Relaxed structures: Cu5In

Films of Cu5In with (100) faces were cut to different thicknesses. Each has the bulk's composition, and bare surfaces. The in-plane lattice was held at the bulk's, and all atoms relaxed.

Cu5In (Cmmm), relaxed in r2SCAN:
{"group": "Cmmm", "cell": {"a": 3.793, "b": 10.907, "c": 3.782}, "sites": [["Cu", "2a", 0, 0, 0], ["Cu", "4i", 0, 0.3249, 0], ["Cu", "4j", 0, 0.1738, 0.5], ["In", "2c", 0, 0.5, 0.5]]}

Cu5In (Cmmm), relaxed in PBEsol:
{"group": "Cmmm", "cell": {"a": 3.769, "b": 10.891, "c": 3.759}, "sites": [["Cu", "2a", 0, 0, 0], ["Cu", "4i", 0, 0.3251, 0], ["Cu", "4j", 0, 0.1735, 0.5], ["In", "2c", 0, 0.5, 0.5]]}

Cu5In (Cmmm), relaxed in r2SCAN+SOC:
{"group": "Cmmm", "cell": {"a": 3.793, "b": 10.906, "c": 3.781}, "sites": [["Cu", "2a", 0, 0, 0], ["Cu", "4i", 0, 0.3249, 0], ["Cu", "4j", 0, 0.1737, 0.5], ["In", "2c", 0, 0.5, 0.5]]}

The (100) surface of Cu5In (Cmmm), 3.8 Å film, relaxed in r2SCAN:
12
Lattice="10.9293 0 0 0 3.7756 0 0 0 14.9018" pbc="T T F"
In 0 1.888 6.037
Cu 1.969 0 6.543
Cu 8.96 0 6.543
Cu 5.465 0 6.795
Cu 3.751 1.888 6.764
Cu 7.178 1.888 6.764
Cu 0 0 8.106
Cu 1.714 1.888 8.137
Cu 9.215 1.888 8.137
Cu 3.496 0 8.359
Cu 7.434 0 8.359
In 5.465 1.888 8.865

The (100) surface of Cu5In (Cmmm), 3.8 Å film, relaxed in PBEsol:
12
Lattice="10.8891 0 0 0 3.7559 0 0 0 14.9018" pbc="T T F"
In 0 1.878 6.057
Cu 1.958 0 6.546
Cu 8.932 0 6.546
Cu 5.445 0 6.786
Cu 3.73 1.878 6.753
Cu 7.159 1.878 6.753
Cu 0 0 8.116
Cu 1.715 1.878 8.149
Cu 9.174 1.878 8.149
Cu 3.487 0 8.356
Cu 7.402 0 8.356
In 5.445 1.878 8.845

The (100) surface of Cu5In (Cmmm), 3.8 Å film, relaxed in r2SCAN+SOC:
12
Lattice="10.9127 0 0 0 3.7786 0 0 0 14.9018" pbc="T T F"
In 0 1.889 6.04
Cu 1.965 0 6.542
Cu 8.947 0 6.542
Cu 5.456 0 6.793
Cu 3.745 1.889 6.764
Cu 7.168 1.889 6.764
Cu 0 0 8.109
Cu 1.711 1.889 8.138
Cu 9.201 1.889 8.138
Cu 3.491 0 8.36
Cu 7.422 0 8.36
In 5.456 1.889 8.862

The (100) surface of Cu5In (Cmmm), 5.7 Å film, relaxed in r2SCAN:
18
Lattice="10.9293 0 0 0 3.7756 0 0 0 16.8037" pbc="T T F"
In 0 1.888 6.247
Cu 5.465 0 6.581
Cu 3.532 1.888 6.638
Cu 7.397 1.888 6.638
Cu 1.874 0 6.677
Cu 9.055 0 6.677
Cu 0 0 8.402
Cu 3.563 0 8.402
Cu 7.367 0 8.402
Cu 1.771 1.888 8.402
In 5.465 1.888 8.402
Cu 9.158 1.888 8.402
Cu 1.874 0 10.127
Cu 9.055 0 10.127
Cu 5.465 0 10.223
Cu 3.532 1.888 10.166
Cu 7.397 1.888 10.166
In 0 1.888 10.557

The (100) surface of Cu5In (Cmmm), 5.7 Å film, relaxed in PBEsol:
18
Lattice="10.8891 0 0 0 3.7559 0 0 0 16.8037" pbc="T T F"
In 0 1.878 6.255
Cu 5.445 0 6.583
Cu 3.525 1.878 6.639
Cu 7.364 1.878 6.639
Cu 1.867 0 6.682
Cu 9.022 0 6.682
Cu 0 0 8.402
Cu 3.552 0 8.402
Cu 7.337 0 8.402
Cu 1.769 1.878 8.402
In 5.445 1.878 8.402
Cu 9.12 1.878 8.402
Cu 1.867 0 10.122
Cu 9.022 0 10.122
Cu 5.445 0 10.221
Cu 3.525 1.878 10.165
Cu 7.364 1.878 10.165
In 0 1.878 10.548

The (100) surface of Cu5In (Cmmm), 5.7 Å film, relaxed in r2SCAN+SOC:
18
Lattice="10.9127 0 0 0 3.7786 0 0 0 16.8037" pbc="T T F"
In 0 1.889 6.249
Cu 5.456 0 6.582
Cu 3.526 1.889 6.637
Cu 7.386 1.889 6.637
Cu 1.87 0 6.676
Cu 9.042 0 6.676
Cu 0 0 8.402
Cu 3.557 0 8.402
Cu 7.356 0 8.402
Cu 1.768 1.889 8.402
In 5.456 1.889 8.402
Cu 9.145 1.889 8.402
Cu 1.87 0 10.128
Cu 9.042 0 10.128
Cu 5.456 0 10.221
Cu 3.526 1.889 10.167
Cu 7.386 1.889 10.167
In 0 1.889 10.555

The (100) surface of Cu5In (Cmmm), 7.6 Å film, relaxed in r2SCAN:
24
Lattice="10.9293 0 0 0 3.7756 0 0 0 18.7055" pbc="T T F"
In 0 1.888 6.224
Cu 5.465 0 6.598
Cu 3.564 1.888 6.631
Cu 7.366 1.888 6.631
Cu 1.882 0 6.667
Cu 9.048 0 6.667
Cu 0 0 8.376
Cu 3.557 0 8.434
Cu 7.372 0 8.434
Cu 1.853 1.888 8.395
In 5.465 1.888 8.421
Cu 9.077 1.888 8.395
Cu 1.907 0 10.272
Cu 5.465 0 10.33
Cu 9.022 0 10.272
In 0 1.888 10.284
Cu 3.612 1.888 10.31
Cu 7.317 1.888 10.31
Cu 3.583 0 12.038
Cu 7.346 0 12.038
Cu 0 0 12.108
Cu 1.901 1.888 12.075
Cu 9.028 1.888 12.075
In 5.465 1.888 12.481

The (100) surface of Cu5In (Cmmm), 7.6 Å film, relaxed in PBEsol:
24
Lattice="10.8891 0 0 0 3.7559 0 0 0 18.7055" pbc="T T F"
In 0 1.878 6.241
Cu 5.445 0 6.609
Cu 3.562 1.878 6.64
Cu 7.327 1.878 6.64
Cu 1.881 0 6.677
Cu 9.008 0 6.677
Cu 0 0 8.373
Cu 3.549 0 8.442
Cu 7.34 0 8.442
Cu 1.849 1.878 8.398
In 5.445 1.878 8.434
Cu 9.04 1.878 8.398
Cu 1.895 0 10.263
Cu 5.445 0 10.333
Cu 8.994 0 10.263
In 0 1.878 10.272
Cu 3.596 1.878 10.308
Cu 7.293 1.878 10.308
Cu 3.564 0 12.028
Cu 7.326 0 12.028
Cu 0 0 12.096
Cu 1.883 1.878 12.066
Cu 9.006 1.878 12.066
In 5.445 1.878 12.465

The (100) surface of Cu5In (Cmmm), 7.6 Å film, relaxed in r2SCAN+SOC:
24
Lattice="10.9127 0 0 0 3.7786 0 0 0 18.7055" pbc="T T F"
In 0 1.889 6.226
Cu 5.456 0 6.597
Cu 3.557 1.889 6.629
Cu 7.356 1.889 6.629
Cu 1.878 0 6.666
Cu 9.035 0 6.666
Cu 0 0 8.378
Cu 3.552 0 8.433
Cu 7.361 0 8.433
Cu 1.849 1.889 8.395
In 5.456 1.889 8.419
Cu 9.064 1.889 8.395
Cu 1.905 0 10.273
Cu 5.456 0 10.327
Cu 9.008 0 10.273
In 0 1.889 10.286
Cu 3.607 1.889 10.31
Cu 7.305 1.889 10.31
Cu 3.579 0 12.04
Cu 7.334 0 12.04
Cu 0 0 12.108
Cu 1.899 1.889 12.077
Cu 9.013 1.889 12.077
In 5.456 1.889 12.48
